Relaxed structures from a DFT study of Ge on Ga's site in GaAs (F-43m)

They can include metastable forms, forms that only their symmetry keeps from distorting, and reference structures, such as a clean host or a free molecule. Many lattices were held, and may come from another functional.

A supercell with the defect (32 As, 31 Ga and 1 Ge atoms, charge +1), relaxed in r2SCAN:
64
Lattice="0 11.3437 0 -11.3437 0 0 0 0 11.3437" pbc="T T T"
Ga -5.672 -0.001 0
Ge -0.002 0 0.001
Ga -2.847 2.846 0.029
Ga -5.672 5.671 0
Ga 0 5.671 0
Ga -8.498 8.497 0.029
As -9.923 1.421 1.42
As -4.263 1.42 1.419
As -7.094 4.25 1.419
As -1.419 4.264 1.419
As -9.923 7.081 1.419
As -4.249 7.094 1.419
As -7.08 9.924 1.419
As -1.421 9.923 1.421
Ga -2.847 0.028 2.847
Ga -5.675 2.84 2.841
Ga -0.029 2.846 2.847
Ga -8.504 5.669 2.841
Ga -2.841 5.674 2.841
Ga -11.316 8.496 2.847
Ga -5.67 8.503 2.841
Ga -8.498 11.315 2.847
As -7.094 1.42 4.249
As -9.923 4.25 4.249
As -1.419 7.095 4.249
As -4.249 9.924 4.249
As -1.419 1.42 4.263
As -4.255 4.256 4.255
As -7.088 7.089 4.255
As -9.923 9.924 4.263
Ga -5.672 -0.001 5.672
Ga 0 -0.001 5.672
Ga -8.504 2.84 5.67
Ga -2.841 2.84 5.675
Ga -5.672 5.671 5.672
Ga 0 5.671 5.672
Ga -8.504 8.503 5.675
Ga -2.841 8.503 5.67
As -9.923 1.42 7.08
As -4.249 1.42 7.093
As -7.088 4.256 7.088
As -1.419 4.25 7.093
As -9.923 7.095 7.094
As -4.255 7.089 7.088
As -7.094 9.924 7.094
As -1.419 9.924 7.08
Ga -8.498 0.028 8.498
Ga -11.316 2.846 8.497
Ga -5.67 2.84 8.504
Ga -8.504 5.674 8.504
Ga -2.841 5.669 8.504
Ga -5.675 8.503 8.504
Ga -0.029 8.497 8.498
Ga -2.847 11.315 8.497
As -7.08 1.42 9.923
As -1.421 1.422 9.922
As -9.923 4.264 9.923
As -4.249 4.25 9.923
As -7.094 7.095 9.923
As -1.419 7.081 9.923
As -9.923 9.924 9.923
As -4.263 9.924 9.923
Ga -8.497 2.846 11.316
Ga -2.847 8.496 11.316

A supercell with the defect (108 As, 107 Ga and 1 Ge atoms, charge +1), relaxed in r2SCAN:
216
Lattice="0 17.0155 0 -17.0155 0 0 0 0 17.0155" pbc="T T T"
Ga -11.332 0 0
Ga -5.684 0 0
Ge -0.002 -0.001 0.001
Ga -8.507 2.838 0
Ga -2.847 2.848 0.03
Ga -5.67 5.67 0.002
Ga 0 5.684 0
Ga -14.177 8.508 0
Ga -8.508 8.508 -0.001
Ga -2.838 8.508 0
Ga -11.346 11.346 0.002
Ga 0 11.332 0
Ga -14.168 14.169 0.03
Ga -8.508 14.177 0
As -15.595 1.421 1.419
As -9.923 1.419 1.419
As -4.267 1.419 1.42
As -12.768 4.248 1.42
As -7.091 4.255 1.418
As -1.42 4.267 1.42
As -15.597 7.093 1.419
As -9.928 7.087 1.417
As -4.256 7.091 1.418
As -12.76 9.924 1.418
As -7.088 9.927 1.418
As -1.419 9.923 1.419
As -15.596 12.748 1.42
As -9.924 12.76 1.418
As -4.249 12.766 1.421
As -12.748 15.595 1.42
As -7.093 15.596 1.419
As -1.422 15.593 1.422
Ga -8.508 0 2.838
Ga -2.849 0.029 2.849
Ga -11.341 2.835 2.835
Ga -5.681 2.844 2.844
Ga -0.03 2.847 2.847
Ga -14.181 5.675 2.834
Ga -8.509 5.673 2.836
Ga -2.844 5.681 2.844
Ga -11.342 8.506 2.836
Ga -5.674 8.509 2.837
Ga 0 8.508 2.838
Ga -14.172 11.335 2.844
Ga -8.507 11.342 2.837
Ga -2.836 11.34 2.836
Ga -16.986 14.167 2.849
Ga -11.334 14.172 2.844
Ga -5.675 14.18 2.835
Ga -14.168 16.985 2.847
As -12.768 1.42 4.247
As -15.596 4.247 4.247
As -1.421 12.766 4.249
As -4.249 15.594 4.249
As -7.092 1.417 4.256
As -1.42 1.419 4.267
As -9.927 4.253 4.254
As -4.257 4.256 4.257
As -12.762 7.088 4.253
As -7.091 7.09 4.254
As -1.418 7.091 4.256
As -15.598 9.924 4.256
As -9.925 9.924 4.254
As -4.254 9.926 4.254
As -12.759 12.759 4.257
As -7.09 12.761 4.254
As -15.596 15.595 4.267
As -9.924 15.597 4.256
Ga -5.67 0.003 5.67
Ga 0 0 5.684
Ga -14.18 2.835 5.674
Ga -8.509 2.837 5.673
Ga -2.844 2.844 5.681
Ga -11.343 5.672 5.672
Ga -5.675 5.675 5.675
Ga -0.002 5.67 5.67
Ga -14.178 8.506 5.673
Ga -8.508 8.508 5.673
Ga -2.837 8.509 5.674
Ga -17.013 11.345 5.67
Ga -11.341 11.341 5.675
Ga -5.673 11.343 5.673
Ga -14.172 14.172 5.681
Ga -8.507 14.179 5.674
Ga -2.836 14.18 5.675
Ga -11.346 17.013 5.669
As -15.597 1.419 7.092
As -9.928 1.417 7.087
As -4.256 1.417 7.092
As -12.762 4.253 7.088
As -7.091 4.254 7.091
As -1.418 4.255 7.092
As -15.598 7.087 7.088
As -9.926 7.089 7.09
As -4.254 7.09 7.091
As -12.762 9.925 7.091
As -7.09 9.925 7.09
As -1.418 9.927 7.088
As -15.598 12.76 7.092
As -9.925 12.761 7.091
As -4.254 12.761 7.09
As -12.76 15.598 7.092
As -7.088 15.598 7.088
As -1.419 15.596 7.093
Ga -14.177 0 8.507
Ga -8.508 0.001 8.508
Ga -2.838 0 8.508
Ga -11.341 2.837 8.506
Ga -5.673 2.837 8.509
Ga 0 2.838 8.507
Ga -14.178 5.674 8.506
Ga -8.507 5.673 8.507
Ga -2.836 5.673 8.509
Ga -11.342 8.508 8.507
Ga -5.673 8.508 8.508
Ga 0.001 8.508 8.508
Ga -14.178 11.342 8.509
Ga -8.508 11.343 8.508
Ga -2.837 11.342 8.507
Ga -11.342 14.179 8.509
Ga -5.674 14.179 8.507
Ga 0 14.178 8.508
As -12.76 1.418 9.923
As -7.088 1.417 9.928
As -1.419 1.419 9.923
As -15.597 4.256 9.923
As -9.925 4.254 9.925
As -4.253 4.253 9.927
As -12.761 7.091 9.925
As -7.09 7.089 9.926
As -1.417 7.087 9.928
As -15.598 9.928 9.928
As -9.926 9.926 9.926
As -4.254 9.924 9.925
As -12.762 12.762 9.927
As -7.091 12.761 9.925
As -1.418 12.76 9.924
As -15.597 15.597 9.923
As -9.928 15.598 9.928
As -4.256 15.597 9.924
Ga -11.345 0.003 11.345
Ga 0 0 11.332
Ga -14.171 2.845 11.333
Ga -8.506 2.837 11.341
Ga -2.834 2.835 11.341
Ga -17.012 5.67 11.345
Ga -11.34 5.676 11.34
Ga -5.672 5.672 11.343
Ga -14.178 8.51 11.341
Ga -8.507 8.508 11.342
Ga -2.836 8.507 11.342
Ga -11.343 11.344 11.343
Ga -5.675 11.341 11.341
Ga -0.002 11.346 11.346
Ga -14.181 14.181 11.341
Ga -8.509 14.179 11.342
Ga -2.844 14.172 11.335
Ga -5.67 17.013 11.346
As -15.595 1.421 12.747
As -1.42 15.595 12.748
As -9.923 1.418 12.76
As -4.247 1.42 12.768
As -1.42 4.248 12.768
As -12.758 4.257 12.758
As -7.088 4.253 12.762
As -15.597 7.092 12.76
As -9.925 7.091 12.761
As -4.253 7.088 12.762
As -12.762 9.927 12.762
As -7.091 9.925 12.762
As -1.418 9.924 12.76
As -15.596 12.768 12.768
As -9.927 12.762 12.762
As -4.257 12.759 12.759
As -12.768 15.596 12.768
As -7.092 15.598 12.76
Ga -14.167 0.032 14.167
Ga -8.507 0 14.177
Ga -16.984 2.849 14.167
Ga -11.333 2.845 14.171
Ga -5.674 2.835 14.18
Ga -14.171 5.682 14.171
Ga -8.506 5.674 14.178
Ga -2.834 5.675 14.181
Ga -11.341 8.51 14.178
Ga -5.673 8.506 14.179
Ga 0.001 8.508 14.177
Ga -14.18 11.342 14.18
Ga -8.509 11.342 14.179
Ga -2.844 11.335 14.172
Ga -11.341 14.181 14.181
Ga -5.681 14.172 14.172
Ga -0.03 14.168 14.168
Ga -2.847 16.985 14.168
As -12.747 1.421 15.595
As -7.092 1.419 15.597
As -1.419 1.421 15.594
As -4.247 4.248 15.596
As -15.595 4.268 15.595
As -9.923 4.256 15.597
As -12.76 7.092 15.597
As -7.088 7.088 15.598
As -1.419 7.093 15.597
As -15.597 9.923 15.597
As -9.928 9.928 15.598
As -4.256 9.924 15.598
As -1.42 12.748 15.596
As -12.768 12.768 15.596
As -7.092 12.76 15.598
As -15.595 15.597 15.595
As -9.923 15.597 15.597
As -4.267 15.595 15.596
Ga -14.167 2.848 16.984
Ga -11.345 5.67 17.012
Ga -5.67 11.345 17.013
Ga -2.849 14.167 16.986

A supercell with the defect (32 As, 31 Ga and 1 Ge atoms, charge +1), relaxed in HSE06 with r2SCAN's correction to the forces for the k-mesh:
64
Lattice="0 11.3332 0 -11.3332 0 0 0 0 11.3332" pbc="T T T"
Ga -5.667 0 0
Ge 0 0 0
Ga -2.844 2.843 0.028
Ga -5.667 5.666 0.001
Ga 0 5.666 0
Ga -8.49 8.489 0.028
As -9.915 1.418 1.418
As -4.259 1.419 1.418
As -7.087 4.246 1.418
As -1.418 4.26 1.418
As -9.914 7.074 1.418
As -4.245 7.088 1.418
As -7.073 9.915 1.418
As -1.417 9.916 1.417
Ga -2.844 0.028 2.844
Ga -5.67 2.837 2.838
Ga -0.029 2.843 2.844
Ga -8.496 5.664 2.838
Ga -2.838 5.669 2.838
Ga -11.305 8.49 2.844
Ga -5.664 8.495 2.838
Ga -8.49 11.305 2.844
As -7.087 1.419 4.246
As -9.915 4.246 4.246
As -1.418 7.088 4.245
As -4.245 9.915 4.245
As -1.418 1.419 4.259
As -4.251 4.252 4.251
As -7.081 7.082 4.251
As -9.914 9.915 4.259
Ga -5.667 -0.001 5.667
Ga 0 0 5.667
Ga -8.496 2.837 5.665
Ga -2.838 2.838 5.67
Ga -5.667 5.666 5.667
Ga -0.001 5.666 5.667
Ga -8.496 8.495 5.67
Ga -2.838 8.495 5.664
As -9.915 1.419 7.074
As -4.246 1.419 7.087
As -1.418 4.246 7.087
As -7.082 4.252 7.082
As -9.915 7.088 7.087
As -4.251 7.082 7.081
As -7.087 9.915 7.087
As -1.418 9.915 7.073
Ga -8.49 0.027 8.49
Ga -11.306 2.843 8.49
Ga -5.665 2.837 8.496
Ga -8.496 5.669 8.496
Ga -2.838 5.664 8.496
Ga -5.67 8.495 8.496
Ga -0.028 8.489 8.49
Ga -2.844 11.305 8.49
As -7.074 1.419 9.915
As -1.418 1.418 9.915
As -4.246 4.246 9.915
As -9.915 4.259 9.915
As -7.087 7.088 9.915
As -1.418 7.074 9.914
As -9.915 9.915 9.915
As -4.259 9.915 9.914
Ga -8.49 2.843 11.306
Ga -2.844 8.489 11.305

A supercell with the defect (32 As, 31 Ga and 1 Ge atoms, charge +1), relaxed in PBEsol with r2SCAN's correction to the forces for the k-mesh:
64
Lattice="0 11.3667 0 -11.3667 0 0 0 0 11.3667" pbc="T T T"
Ga -5.684 0 0
Ge -0.001 0 0.001
Ga -2.852 2.851 0.028
Ga -5.684 5.683 0
Ga 0 5.683 0
Ga -8.515 8.515 0.028
As -9.94 1.427 1.425
As -4.273 1.423 1.422
As -7.108 4.259 1.422
As -1.423 4.273 1.422
As -9.944 7.094 1.422
As -4.258 7.108 1.423
As -7.094 9.944 1.422
As -1.426 9.941 1.426
Ga -5.686 2.846 2.847
Ga -8.521 5.68 2.847
Ga -2.847 5.685 2.847
Ga -5.681 8.52 2.847
Ga -2.852 0.028 2.852
Ga -0.029 2.851 2.852
Ga -11.339 8.514 2.852
Ga -8.515 11.338 2.852
As -7.108 1.423 4.258
As -1.422 1.423 4.273
As -9.944 4.259 4.258
As -4.264 4.264 4.264
As -7.102 7.103 4.264
As -1.423 7.108 4.258
As -9.944 9.944 4.273
As -4.258 9.944 4.258
Ga -5.684 0 5.684
Ga 0 0 5.684
Ga -8.52 2.846 5.681
Ga -2.847 2.846 5.686
Ga -5.684 5.683 5.684
Ga 0 5.683 5.684
Ga -8.521 8.52 5.686
Ga -2.847 8.52 5.681
As -9.943 1.424 7.093
As -4.258 1.423 7.108
As -7.102 4.265 7.102
As -1.423 4.259 7.108
As -9.944 7.109 7.108
As -4.264 7.103 7.102
As -7.108 9.944 7.108
As -1.422 9.944 7.094
Ga -8.515 0.028 8.515
Ga -5.681 2.846 8.52
Ga -11.339 2.852 8.515
Ga -8.52 5.686 8.52
Ga -2.847 5.68 8.521
Ga -5.686 8.52 8.521
Ga -0.029 8.514 8.516
Ga -2.852 11.338 8.515
As -7.093 1.423 9.943
As -1.425 1.427 9.94
As -9.943 4.274 9.943
As -4.258 4.259 9.944
As -7.108 7.109 9.944
As -1.422 7.094 9.944
As -9.94 9.942 9.94
As -4.273 9.944 9.944
Ga -8.515 2.852 11.339
Ga -2.852 8.514 11.339
